Relaxed structures: GeSiO4

One point defect at a time was put into GeSiO4: O vacancy (next to 2 Ge and 1 Si); Si vacancy. The perfect cell has 24 atoms. Its lattice was held, and the atoms relaxed.

A neutral O vacancy (next to 2 Ge and 1 Si) in GeSiO4 (P-421m), 24-atom cell, relaxed in PBE (Quantum ESPRESSO):
23
Lattice="-4.3416 4.3416 0 -4.3416 -4.3416 0 4.3416 0 5.5925" pbc="T T T"
Ge -4.322 -2.151 0.69
Ge -4.311 2.201 0.726
O -2.977 -3.499 0.763
O -5.669 -0.806 0.763
O -1.337 -0.8 0.775
O -2.97 0.834 0.775
Si -6.455 0.058 2.094
O -5.171 1.341 2.143
O -0.874 1.297 2.137
O -3.491 -1.32 2.176
Si -2.157 0.014 2.166
O -3.458 3.054 2.185
O 1.353 0.905 3.43
Si -0.064 2.107 3.38
O -1.266 3.524 3.43
Si 0.014 -2.157 3.472
O -1.329 -0.862 3.461
O -3.033 0.842 3.461
O -0.811 -2.982 4.829
O 0.838 -1.333 4.819
O -0.646 1.525 4.814
Ge -2.61 -0.44 4.91
Ge 2.169 -0.001 4.879

A neutral Si vacancy in GeSiO4 (P-421m), 24-atom cell, spin-polarized, relaxed in PBE (Quantum ESPRESSO):
23
Lattice="-4.3416 4.3416 0 -4.3416 -4.3416 0 4.3416 0 5.5925" pbc="T T T"
Ge -4.342 2.171 0.647
O -1.341 -0.83 0.736
O -3.001 0.83 0.736
O -3.005 -3.508 0.808
Ge -4.342 -2.171 0.807
O -5.678 -0.834 0.808
O -3.402 -1.231 2.063
Si -6.512 0 2.104
Si -2.171 0 2.104
O -0.939 1.231 2.063
O -5.194 1.318 2.169
O -3.489 3.023 2.169
O -1.31 -0.861 3.42
O 1.356 0.815 3.409
O -3.032 0.861 3.42
O -1.356 3.526 3.409
Si 0 -2.171 3.484
O -0.816 -2.986 4.835
O 0.816 -1.355 4.835
O -3.458 -1.287 4.933
Ge -2.171 0 4.879
Ge 2.171 0 4.866
O -0.884 1.287 4.933
